Tetragonal Zr3Pd4Sb2As2 from first principles

Zr3Pd4Sb2As2 was built from Zr3Ni4Sb2As2 (I-42m) by replacing Ni by Pd.

How was it computed?
VASP relaxed the cell in r2SCAN, with PBE PAW potentials (As, Zr_sv, Pd, Sb), a 450 eV cutoff, Gaussian smearing of 0.1 eV. That geometry also served for the hybrid HSE06 (VASP). A copy was also relaxed with PBEsol (VASP) and the machine-learned potential MACE-MPA-0.

Computing times, on virtual CPUs of a shared Intel Xeon server
Method | k-points | One run
r2SCAN (VASP) | 8×8×8 | not given
PBEsol (VASP) | 8×8×8 | not given
HSE06 (VASP) | 4×4×4 | not given
MACE-MPA-0 | n/a | under 1 s on 1 CPU
PBEsol+DMFT (w2dynamics) | 6×6×6 | 11 min on 8 CPUs
One run is the wall time to compute the 11-atom cell from scratch, at fixed geometry with those k-points, plus any analysis of its bands, orbitals and charges, which differs between methods. DMFT's k-points and times are for primitive cells, which can have fewer atoms, and one run covers its bands and all the iterations of its loop.

Spin-orbit coupling is left out of the properties listed below, though the crystal holds Sb.

Where are the atoms?
data_Zr3Pd4Sb2As2
_symmetry_space_group_name_H-M 'I-42m'
_symmetry_Int_Tables_number 121
_cell_length_a 6.316
_cell_length_b 6.316
_cell_length_c 11.931
_cell_angle_alpha 90
_cell_angle_beta 90
_cell_angle_gamma 90
loop_
_atom_site_label
_atom_site_fract_x
_atom_site_fract_y
_atom_site_fract_z
Pd1 0.2567 0.2567 0.3763
As1 0 0.5 0
Zr1 0 0 0
Zr2 0 0.5 0.25
Sb1 0 0 0.2619

What does the calculation predict?
Property | r2SCAN | HSE06 | PBEsol | MACE-MPA-0
Band gap (eV) | 0.54 | 0.67 | 0.45 | n/a
Formation energy (eV/atom) | −0.813 | n/a | −0.730 | −0.672
Volume per atom (Å³) | 21.63 | n/a | 21.12 | 21.64
Bulk modulus (GPa) | n/a | n/a | n/a | 81
Harmonic-mean electron mass (m_e) | 0.288 | n/a | 0.267 | n/a
Harmonic-mean hole mass (m_e) | 0.40 | n/a | 0.50 | n/a

In r2SCAN the gap is indirect; the valence edge is mainly Zr d and Pd p; the conduction edge is mainly Pd d and Zr d. Dynamical mean-field theory (PBEsol+DMFT in w2dynamics; U = 5.1 eV and J = 0.7 eV on Pd d; a static U of 2 eV on As p and 2 eV on Sb p) describes the paramagnet at 600 K. Such results depend on U and J, and a gap is typically 0.6 eV off. The paramagnet is an insulator, whose states are 12% Pd d just below the gap and 16% just above. It has a gap of about 0.4 eV and no large unscreened d moment.

What is known of its stability?
At 0 K, MACE-MPA-0 finds no imaginary vibration at the zone centre.